Crystal record: Ca2TiO3F2 (P4/nmm)

Ca2TiO3F2 was modelled from Sr2TiO3F2 (P4/nmm) by replacing Sr by Ca.

The geometry is from HSE06 (VASP, 520 eV cutoff) under symmetry constraints. Values from r2SCAN (VASP) and the machine-learned potential SevenNet-l3i5 follow a separate relaxation.

Computing times, on virtual CPUs of a shared Intel Xeon server
Method | k-points | One run
HSE06 (VASP) | 4×4×1 | 11 min on 16 CPUs
r2SCAN (VASP) | 7×7×2 | 3.2 min on 4 CPUs
PBEsol0 (VASP) | 4×4×1 | 5.3 min on 12 CPUs
SevenNet-l3i5 | n/a | 1 s on 1 CPU
One run is the wall time to compute the 16-atom cell from scratch, at fixed geometry with those k-points, plus any analysis of its bands, orbitals and charges, which differs between methods. Semilocal runs correct the energies, forces and stresses of HSE06 (VASP) for a coarse k-mesh, and a single run's time leaves them out.

A machine-learned potential finds that this structure, once disturbed, distorts and gains at least 20 meV per atom. The HSE06 k-mesh is coarse, which can put its gap about 0.05 eV off.

{"space_group": "P4/nmm (No. 129, origin choice 1)", "abc_angstrom": [3.69, 3.69, 15.116], "angles": [90, 90, 90], "sites": [["O", "2c", 0, 0.5, 0.1516], ["O", "4f", 0, 0, 0.3034], ["F", "2a", 0, 0, 0], ["F", "2c", 0, 0.5, 0.4494], ["Ti", "2c", 0, 0.5, 0.2678], ["Ca", "2c", 0.5, 0, 0.0907], ["Ca", "2c", 0.5, 0, 0.3985]]}

Ti has 5 O at 1.76 to 1.92 Å.

Property | HSE06 | r2SCAN | SevenNet-l3i5
Band gap (eV) | 4.03 | 2.79 | n/a
Formation energy (eV/atom) | −3.528 | −3.687 | −3.382
Volume per atom (Å³) | 12.86 | 12.83 | 13.12
Harmonic-mean electron mass (m_e) | 0.845 | 0.900 | n/a
Harmonic-mean hole mass (m_e) | 1.34 | 1.41 | n/a

In HSE06 the gap is indirect; the valence edge is mainly O p; the conduction edge is mainly Ti d. LMBJ in the program VASP has no result, as it failed a test of convergence. mBJ in the program VASP has no result, as it failed a test of convergence.

At 0 K, SevenNet-l3i5 finds it unstable, with imaginary vibration at the zone centre (down to 43i cm⁻¹).